Relaxed structures: Ga2AlN2P

A uniaxial stress strained Ga2AlN2P along [1-100]. Positive strain is tensile. Indices refer to the conventional cell of the ordered crystal (P63mc). The atoms and the rest of the lattice relaxed, so that the only stress is the imposed one.

Ga2AlN2P (P63mc), -1.5% uniaxial strain along [1-100], relaxed in r2SCAN+rVV10 (VASP):
{"group": "Cmc2_1", "cell": {"a": 3.401, "b": 5.771, "c": 16.854}, "sites": [["Al", "4a", 0, 0.333, 0.3132], ["Ga", "4a", 0, 0.3317, 0.6663], ["Ga", "4a", 0, 0.3356, 0.0157], ["N", "4a", 0, 0.3296, 0.551], ["N", "4a", 0, 0.3332, 0.2015], ["P", "4a", 0, 0.3298, 0.8774]]}

Ga2AlN2P (P63mc), -1.5% uniaxial strain along [1-100], relaxed in rev-vdW-DF2 (VASP):
{"group": "Cmc2_1", "cell": {"a": 3.42, "b": 5.803, "c": 17.024}, "sites": [["Al", "4a", 0, 0.3326, 0.3127], ["Ga", "4a", 0, 0.3324, 0.6661], ["Ga", "4a", 0, 0.3348, 0.0159], ["N", "4a", 0, 0.3305, 0.551], ["N", "4a", 0, 0.3327, 0.2016], ["P", "4a", 0, 0.3299, 0.8776]]}

Ga2AlN2P (P63mc), -3% uniaxial strain along [1-100], relaxed in r2SCAN+rVV10 (VASP):
{"group": "Cmc2_1", "cell": {"a": 3.419, "b": 5.683, "c": 16.898}, "sites": [["Al", "4a", 0, 0.3321, 0.3129], ["Ga", "4a", 0, 0.331, 0.6661], ["Ga", "4a", 0, 0.3361, 0.0156], ["N", "4a", 0, 0.3271, 0.5511], ["N", "4a", 0, 0.332, 0.2017], ["P", "4a", 0, 0.3267, 0.8777]]}

Ga2AlN2P (P63mc), -3% uniaxial strain along [1-100], relaxed in rev-vdW-DF2 (VASP):
{"group": "Cmc2_1", "cell": {"a": 3.439, "b": 5.715, "c": 17.063}, "sites": [["Al", "4a", 0, 0.3322, 0.3125], ["Ga", "4a", 0, 0.3309, 0.666], ["Ga", "4a", 0, 0.3363, 0.0158], ["N", "4a", 0, 0.3272, 0.5511], ["N", "4a", 0, 0.3322, 0.2017], ["P", "4a", 0, 0.3259, 0.8778]]}

Ga2AlN2P (P63mc), -4.5% uniaxial strain along [1-100], relaxed in r2SCAN+rVV10 (VASP):
{"group": "Cmc2_1", "cell": {"a": 3.436, "b": 5.595, "c": 16.95}, "sites": [["Al", "4a", 0, 0.3317, 0.3125], ["Ga", "4a", 0, 0.3296, 0.6659], ["Ga", "4a", 0, 0.337, 0.0156], ["N", "4a", 0, 0.324, 0.5512], ["N", "4a", 0, 0.3311, 0.2018], ["P", "4a", 0, 0.3229, 0.878]]}

Ga2AlN2P (P63mc), -4.5% uniaxial strain along [1-100], relaxed in rev-vdW-DF2 (VASP):
{"group": "Cmc2_1", "cell": {"a": 3.458, "b": 5.627, "c": 17.092}, "sites": [["Al", "4a", 0, 0.3323, 0.3124], ["Ga", "4a", 0, 0.3291, 0.6658], ["Ga", "4a", 0, 0.338, 0.0156], ["N", "4a", 0, 0.3233, 0.5512], ["N", "4a", 0, 0.3318, 0.2019], ["P", "4a", 0, 0.3216, 0.8781]]}

Ga2AlN2P (P63mc), -4.5% uniaxial strain along [1-100], other dimensions held, relaxed in r2SCAN+rVV10 (VASP):
{"group": "Cmc2_1", "cell": {"a": 3.382, "b": 5.595, "c": 16.818}, "sites": [["Al", "4a", 0, 0.3329, 0.3125], ["Ga", "4a", 0, 0.3287, 0.666], ["Ga", "4a", 0, 0.3378, 0.0155], ["N", "4a", 0, 0.3244, 0.5511], ["N", "4a", 0, 0.333, 0.2016], ["P", "4a", 0, 0.3248, 0.8783]]}

Ga2AlN2P (P63mc), -4.5% uniaxial strain along [1-100], other dimensions held, relaxed in rev-vdW-DF2 (VASP):
{"group": "Cmc2_1", "cell": {"a": 3.402, "b": 5.627, "c": 16.981}, "sites": [["Al", "4a", 0, 0.3328, 0.3122], ["Ga", "4a", 0, 0.3295, 0.6658], ["Ga", "4a", 0, 0.3372, 0.0157], ["N", "4a", 0, 0.3252, 0.5511], ["N", "4a", 0, 0.3326, 0.2016], ["P", "4a", 0, 0.3242, 0.8785]]}
